Relaxed structures: NiAuSn6

In NiAuSn6, every Ni atom was replaced by Co, Cu or Pd. Each began in the structure of NiAuSn6, and the atoms and the lattice relaxed within its symmetry.

NiAuSn6 (R-3), relaxed in PBEsol:
{"group": "R-3", "cell": {"a": 6.363, "c": 16.058}, "sites": [["Au", "3b", 0, 0, 0.5], ["Ni", "3a", 0, 0, 0], ["Sn", "18f", 0.0294, 0.3012, 0.7481]]}

NiAuSn6 (R-3), relaxed in HISS:
{"group": "R-3", "cell": {"a": 6.383, "c": 16.037}, "sites": [["Au", "3b", 0, 0, 0.5], ["Ni", "3a", 0, 0, 0], ["Sn", "18f", 0.0312, 0.3982, 0.4148]]}

NiAuSn6 (R-3), relaxed in HSE06:
{"group": "R-3", "cell": {"a": 6.407, "c": 16.108}, "sites": [["Au", "3b", 0, 0, 0.5], ["Ni", "3a", 0, 0, 0], ["Sn", "18f", 0.0313, 0.6338, 0.4148]]}

CoAuSn6 (R-3), relaxed in r2SCAN:
{"group": "R-3", "cell": {"a": 6.372, "c": 16.386}, "sites": [["Au", "3b", 0, 0, 0.5], ["Co", "3a", 0, 0, 0], ["Sn", "18f", 0.0252, 0.626, 0.4147]]}

CoAuSn6 (R-3), relaxed in HISS:
{"group": "R-3", "cell": {"a": 6.306, "c": 16.4}, "sites": [["Au", "3b", 0, 0, 0.5], ["Co", "3a", 0, 0, 0], ["Sn", "18f", 0.0226, 0.6201, 0.4153]]}

CoAuSn6 (R-3), relaxed in HSE06:
{"group": "R-3", "cell": {"a": 6.359, "c": 16.311}, "sites": [["Au", "3b", 0, 0, 0.5], ["Co", "3a", 0, 0, 0], ["Sn", "18f", 0.0231, 0.4005, 0.4151]]}

CuAuSn6 (R-3), relaxed in HISS:
{"group": "R-3", "cell": {"a": 6.585, "c": 15.443}, "sites": [["Au", "3b", 0, 0, 0.5], ["Cu", "3a", 0, 0, 0], ["Sn", "18f", 0.0121, 0.7278, 0.7481]]}

CuAuSn6 (R-3), relaxed in HSE06:
{"group": "R-3", "cell": {"a": 6.604, "c": 15.517}, "sites": [["Au", "3b", 0, 0, 0.5], ["Cu", "3a", 0, 0, 0], ["Sn", "18f", 0.0126, 0.7277, 0.7481]]}

PdAuSn6 (R-3), relaxed in HISS:
{"group": "R-3", "cell": {"a": 6.645, "c": 15.331}, "sites": [["Au", "3b", 0, 0, 0.5], ["Pd", "3a", 0, 0, 0], ["Sn", "18f", 0.0149, 0.7309, 0.7494]]}

PdAuSn6 (R-3), relaxed in HSE06:
{"group": "R-3", "cell": {"a": 6.665, "c": 15.384}, "sites": [["Au", "3b", 0, 0, 0.5], ["Pd", "3a", 0, 0, 0], ["Sn", "18f", 0.0149, 0.7305, 0.7493]]}

PdAuSn6 (R-3), held on the lattice of NiAuSn6, relaxed in r2SCAN:
{"group": "R-3", "cell": {"a": 6.406, "c": 16.198}, "sites": [["Au", "3b", 0, 0, 0.5], ["Pd", "3a", 0, 0, 0], ["Sn", "18f", 0.014, 0.2854, 0.7498]]}

PdAuSn6 (R-3), held on the lattice of NiAuSn6, relaxed in PBEsol:
{"group": "R-3", "cell": {"a": 6.363, "c": 16.057}, "sites": [["Au", "3b", 0, 0, 0.5], ["Pd", "3a", 0, 0, 0], ["Sn", "18f", 0.0129, 0.7274, 0.7496]]}

PdAuSn6 (R-3), held on the lattice of NiAuSn6, relaxed in HISS:
{"group": "R-3", "cell": {"a": 6.383, "c": 16.039}, "sites": [["Au", "3b", 0, 0, 0.5], ["Pd", "3a", 0, 0, 0], ["Sn", "18f", 0.0146, 0.7295, 0.75]]}

PdAuSn6 (R-3), held on the lattice of NiAuSn6, relaxed in HSE06:
{"group": "R-3", "cell": {"a": 6.407, "c": 16.11}, "sites": [["Au", "3b", 0, 0, 0.5], ["Pd", "3a", 0, 0, 0], ["Sn", "18f", 0.0146, 0.7291, 0.7499]]}
